Relaxed structures: GeSi3O8

In GeSi3O8, one Si atom in 12 (site 1 of 2) was replaced by Ga or Sb. All runs used one cell of 48 atoms, in which the atoms and the lattice relaxed.

Ga substituting for Si (site 1 of 2) in GeSi3O8 (C2), 1 in 12, spin-polarized, relaxed in r2SCAN:
{"group": "C2", "cell": {"a": 13.806, "b": 14.196, "c": 9.882, "beta": 134.09}, "sites": [["Ga", "2b", 0, 0.4062, 0.5], ["Ge", "2a", 0, 0.3468, 0], ["Ge", "2a", 0, 0.8495, 0], ["Ge", "4c", 0.2458, 0.5928, 0.4989], ["O", "4c", 0.0535, 0.8387, 0.4284], ["O", "4c", 0.0671, 0.2727, 0.1881], ["O", "4c", 0.0683, 0.7768, 0.1901], ["O", "4c", 0.0803, 0.3329, 0.4507], ["O", "4c", 0.1175, 0.1536, 0.4349], ["O", "4c", 0.1204, 0.6638, 0.4437], ["O", "4c", 0.1215, 0.9689, 0.6686], ["O", "4c", 0.1225, 0.9176, 0.0401], ["O", "4c", 0.1247, 0.4794, 0.7027], ["O", "4c", 0.1263, 0.4139, 0.0494], ["O", "4c", 0.1266, 0.2254, 0.8217], ["O", "4c", 0.1311, 0.7217, 0.8376], ["O", "4c", 0.1807, 0.523, 0.3074], ["O", "4c", 0.1827, 0.0966, 0.0545], ["O", "4c", 0.1935, 0.0218, 0.3133], ["O", "4c", 0.1998, 0.5902, 0.0755], ["Si", "2b", 0, 0.9025, 0.5], ["Si", "4c", 0.0259, 0.7505, 0.3029], ["Si", "4c", 0.0321, 0.2467, 0.3105], ["Si", "4c", 0.2208, 0.004, 0.1799], ["Si", "4c", 0.2228, 0.4995, 0.1931], ["Si", "4c", 0.2454, 0.157, 0.9914]]}

Ga substituting for Si (site 1 of 2) in GeSi3O8 (C2), 1 in 12, spin-polarized, relaxed in PBEsol:
{"group": "C2", "cell": {"a": 13.964, "b": 14.305, "c": 9.973, "beta": 134.21}, "sites": [["Ga", "2b", 0, 0.4026, 0.5], ["Ge", "2a", 0, 0.3485, 0], ["Ge", "2a", 0, 0.8515, 0], ["Ge", "4c", 0.2452, 0.5945, 0.498], ["O", "4c", 0.0502, 0.8386, 0.4243], ["O", "4c", 0.0666, 0.2738, 0.1867], ["O", "4c", 0.0674, 0.7787, 0.1889], ["O", "4c", 0.0786, 0.3311, 0.4485], ["O", "4c", 0.1157, 0.1531, 0.4296], ["O", "4c", 0.1208, 0.6657, 0.4427], ["O", "4c", 0.1219, 0.9682, 0.6657], ["O", "4c", 0.1229, 0.9191, 0.0422], ["O", "4c", 0.1237, 0.4768, 0.7003], ["O", "4c", 0.1266, 0.4149, 0.0511], ["O", "4c", 0.1268, 0.224, 0.8258], ["O", "4c", 0.1305, 0.7207, 0.8394], ["O", "4c", 0.1801, 0.5256, 0.3058], ["O", "4c", 0.187, 0.0962, 0.0618], ["O", "4c", 0.1972, 0.0214, 0.3187], ["O", "4c", 0.2025, 0.5891, 0.0771], ["Si", "2b", 0, 0.9017, 0.5], ["Si", "4c", 0.0249, 0.7511, 0.3001], ["Si", "4c", 0.0309, 0.2465, 0.3069], ["Si", "4c", 0.2236, 0.4998, 0.1952], ["Si", "4c", 0.2239, 0.0035, 0.1854], ["Si", "4c", 0.2458, 0.1555, 0.9932]]}

Sb substituting for Si (site 1 of 2) in GeSi3O8 (C2), 1 in 12, spin-polarized, relaxed in r2SCAN:
{"group": "C2", "cell": {"a": 14.255, "b": 13.886, "c": 9.975, "beta": 134.19}, "sites": [["Ge", "2a", 0, 0.1561, 0], ["Ge", "2a", 0, 0.6419, 0], ["Ge", "4c", 0.2485, 0.4081, 0.4875], ["O", "4c", 0.0551, 0.5535, 0.6745], ["O", "4c", 0.0575, 0.014, 0.6844], ["O", "4c", 0.065, 0.0883, 0.9353], ["O", "4c", 0.0859, 0.5729, 0.9694], ["O", "4c", 0.1031, 0.7211, 0.187], ["O", "4c", 0.119, 0.4848, 0.3268], ["O", "4c", 0.12, 0.6838, 0.5641], ["O", "4c", 0.1206, 0.4055, 0.8827], ["O", "4c", 0.1208, 0.9654, 0.3048], ["O", "4c", 0.1265, 0.2289, 0.182], ["O", "4c", 0.1297, 0.9071, 0.9553], ["O", "4c", 0.173, 0.1352, 0.5871], ["O", "4c", 0.1876, 0.321, 0.5348], ["O", "4c", 0.1971, 0.8624, 0.6102], ["O", "4c", 0.2123, 0.2697, 0.8114], ["O", "4c", 0.2146, 0.7773, 0.8644], ["Sb", "2b", 0, 0.108, 0.5], ["Si", "2b", 0, 0.6197, 0.5], ["Si", "4c", 0.0306, 0.9928, 0.8143], ["Si", "4c", 0.0349, 0.5032, 0.7982], ["Si", "4c", 0.2277, 0.7621, 0.7177], ["Si", "4c", 0.2432, 0.238, 0.6881], ["Si", "4c", 0.2472, 0.3419, 0.9688]]}

Sb substituting for Si (site 1 of 2) in GeSi3O8 (C2), 1 in 12, spin-polarized, relaxed in PBEsol:
{"group": "C2", "cell": {"a": 14.351, "b": 13.989, "c": 10.038, "beta": 134.35}, "sites": [["Ge", "2a", 0, 0.1539, 0], ["Ge", "2a", 0, 0.6431, 0], ["Ge", "4c", 0.2483, 0.4067, 0.4869], ["O", "4c", 0.0528, 0.5531, 0.6729], ["O", "4c", 0.0576, 0.0132, 0.6839], ["O", "4c", 0.0651, 0.0868, 0.9351], ["O", "4c", 0.0846, 0.5745, 0.9674], ["O", "4c", 0.104, 0.723, 0.1857], ["O", "4c", 0.1201, 0.4071, 0.884], ["O", "4c", 0.1204, 0.4846, 0.3257], ["O", "4c", 0.1208, 0.683, 0.5669], ["O", "4c", 0.121, 0.9645, 0.3056], ["O", "4c", 0.1259, 0.2272, 0.1819], ["O", "4c", 0.1299, 0.9067, 0.954], ["O", "4c", 0.1729, 0.1368, 0.5885], ["O", "4c", 0.1858, 0.3217, 0.534], ["O", "4c", 0.1976, 0.8607, 0.6105], ["O", "4c", 0.2092, 0.2717, 0.8094], ["O", "4c", 0.2171, 0.7773, 0.8669], ["Sb", "2b", 0, 0.1077, 0.5], ["Si", "2b", 0, 0.6193, 0.5], ["Si", "4c", 0.0301, 0.992, 0.8128], ["Si", "4c", 0.033, 0.5038, 0.7971], ["Si", "4c", 0.2292, 0.761, 0.7197], ["Si", "4c", 0.2421, 0.2396, 0.6891], ["Si", "4c", 0.2458, 0.3432, 0.9685]]}
